Relaxed structures: In2GaAlO6

Shear strain was applied to In2GaAlO6 between [11-20] and [1-100]. The strain is the decrease of the right angle between them, in hundredths of a radian. Only the atoms relaxed in the strained cells.

In2GaAlO6 (R3), +1.5% shear strain between [11-20] and [1-100], relaxed in PBEsol (VASP):
10
Lattice="2.5774 -1.4751 4.6835 0.0224 2.989 4.6835 -2.5998 -1.5139 4.6835" pbc="T T T"
In -0.007 0.005 1.948
Ga 0.005 0.003 4.919
O 1.082 1.415 5.749
O 0.665 -1.629 5.752
O -1.751 0.21 5.751
O -1.024 -1.337 8.27
O 1.657 -0.199 8.267
O -0.63 1.539 8.265
Al -0.003 0 9.177
In 0.006 -0.006 12.153

In2GaAlO6 (R3), +3% shear strain between [11-20] and [1-100], relaxed in PBEsol (VASP):
10
Lattice="2.5662 -1.4557 4.6835 0.0448 2.989 4.6835 -2.611 -1.5333 4.6835" pbc="T T T"
In -0.014 0.01 1.948
Ga 0.009 0.005 4.919
O 1.092 1.423 5.747
O 0.65 -1.626 5.754
O -1.749 0.193 5.751
O -1.033 -1.344 8.273
O 1.656 -0.184 8.267
O -0.616 1.535 8.262
Al -0.007 -0.001 9.178
In 0.012 -0.012 12.153

In2GaAlO6 (R3), +4.5% shear strain between [11-20] and [1-100], relaxed in PBEsol (VASP):
10
Lattice="2.5549 -1.4363 4.6835 0.0673 2.989 4.6835 -2.6222 -1.5528 4.6835" pbc="T T T"
In -0.021 0.014 1.948
Ga 0.014 0.008 4.919
O 1.102 1.432 5.745
O 0.635 -1.623 5.755
O -1.746 0.177 5.752
O -1.043 -1.352 8.275
O 1.654 -0.169 8.268
O -0.603 1.531 8.259
Al -0.01 -0.001 9.178
In 0.018 -0.018 12.153
